Computed properties of NbCo2Ni (Pmm2)

This crystal was modelled from MnCo2Ni (Pmm2; itself made from NiFe by substitution) by replacing Mn by Nb.

Structure relaxed by PBE in a DFT program. Relaxed separately: the machine-learned potential PET-OMat-S.

Computing times, on virtual CPUs of a shared Intel Xeon (Granite Rapids) server
Method | k-points | Work | Runs | Total CPU time
PBE | 14×10×7 | 6 cells of 4 atoms, relaxed | 43 | 96 min
PET-OMat-S | n/a | 6 cells of 4 atoms, relaxed, some with phonons and elastic constants | 172 | 0.9 min
This crystal was computed as one of a series. A total includes any relaxation, mostly from another method's geometry, and further runs for band edges, spin states, other properties or references, whose cells and meshes can differ.

The Fermi velocity is from interpolated bands, which at times puts it 10 to 20% too low. The density of states is a broadened average over interpolated bands, and can be 20% or more from the value at the Fermi level itself. Bulk NbCo2Ni was computed with parallel spins. At its relaxed geometry under PBE, one antiparallel start ends within 15 meV per magnetic atom, so the true order is left open.

The crystal is orthorhombic (Pmm2). Its primitive cell in JSON:
{"lattice_angstrom": [[2.6758, 0.0, 0.0], [0.0, -3.5711, 0.0], [0.0, 0.0, -5.2472]], "species": ["Nb", "Co", "Co", "Ni"], "fractional": [[0.0, 0.0, 0.9986], [0.5, 0.5, 0.7241], [0.0, 0.0, 0.5094], [0.5, 0.5, 0.2679]]}

At 0 K, PET-OMat-S finds no imaginary vibration in a supercell of 64 atoms.

Property | Method and value
Formation energy (eV/atom) | PBE gives −0.061, PET-OMat-S gives −0.036
Spin moment per atom (μB) | PBE gives 0.58
Volume per atom (Å³) | PBE gives 12.54, PET-OMat-S gives 12.55
Bulk modulus (GPa) | PET-OMat-S gives 179
Density of states at E_F (states/eV per atom) | PBE gives 0.90
Mean Fermi velocity (10⁵ m/s) | PBE gives 2.8

It has no band gap in PBE, and the states at the Fermi level are mainly Co d. r2SCAN in a DFT program has no result, as it relaxes the parent to another structure.